Relaxed structures: YSc2AlN4

The Sc and Y atoms of YSc2AlN4 were arranged in different patterns on the sites that they share. All patterns used one cell of 16 atoms with 6 of these sites, and the atoms and the lattice relaxed.

YSc2AlN4 (I-4m2), relaxed in r2SCAN (VASP):
{"group": "I-4m2", "cell": {"a": 4.575, "c": 8.942}, "sites": [["Al", "2b", 0, 0, 0.5], ["N", "4e", 0, 0, 0.2633], ["N", "4f", 0, 0.5, 0.0081], ["Sc", "2a", 0, 0, 0], ["Sc", "2c", 0, 0.5, 0.25], ["Y", "2d", 0, 0.5, 0.75]]}

YSc2AlN4 (Cccm), unstable to distortion according to a learned potential, relaxed in r2SCAN (VASP):
{"group": "Cccm", "cell": {"a": 6.449, "b": 8.97, "c": 6.447}, "sites": [["Al", "4f", 0.25, 0.25, 0.5], ["N", "8h", 0, 0.2558, 0.25], ["N", "8l", 0.2396, 0.4876, 0.5], ["Sc", "4b", 0, 0.5, 0.25], ["Sc", "4e", 0.25, 0.25, 0], ["Y", "4a", 0, 0, 0.25]]}

YSc2AlN4 (Cccm), unstable to distortion according to a learned potential, relaxed in PBEsol (VASP):
{"group": "Cccm", "cell": {"a": 6.405, "b": 8.929, "c": 6.404}, "sites": [["Al", "4f", 0.25, 0.25, 0.5], ["N", "8h", 0, 0.2559, 0.25], ["N", "8l", 0.2394, 0.4901, 0.5], ["Sc", "4b", 0, 0.5, 0.25], ["Sc", "4e", 0.25, 0.25, 0], ["Y", "4a", 0, 0, 0.25]]}

YSc2AlN4 (Cmme), unstable to distortion according to a learned potential, relaxed in r2SCAN (VASP):
{"group": "Cmme", "cell": {"a": 6.425, "b": 9.008, "c": 6.455}, "sites": [["Al", "4g", 0, 0.25, 0.2655], ["N", "4e", 0.25, 0.25, 0], ["N", "4f", 0.25, 0.25, 0.5], ["N", "8m", 0, 0.0123, 0.2643], ["Sc", "4b", 0.25, 0, 0.5], ["Sc", "4g", 0, 0.25, 0.7456], ["Y", "4a", 0.25, 0, 0]]}

YSc2AlN4 (Cmme), unstable to distortion according to a learned potential, relaxed in PBEsol (VASP):
{"group": "Cmme", "cell": {"a": 6.383, "b": 8.968, "c": 6.41}, "sites": [["Al", "4g", 0, 0.25, 0.2628], ["N", "4e", 0.25, 0.25, 0], ["N", "4f", 0.25, 0.25, 0.5], ["N", "8m", 0, 0.0098, 0.2642], ["Sc", "4b", 0.25, 0, 0.5], ["Sc", "4g", 0, 0.25, 0.7443], ["Y", "4a", 0.25, 0, 0]]}
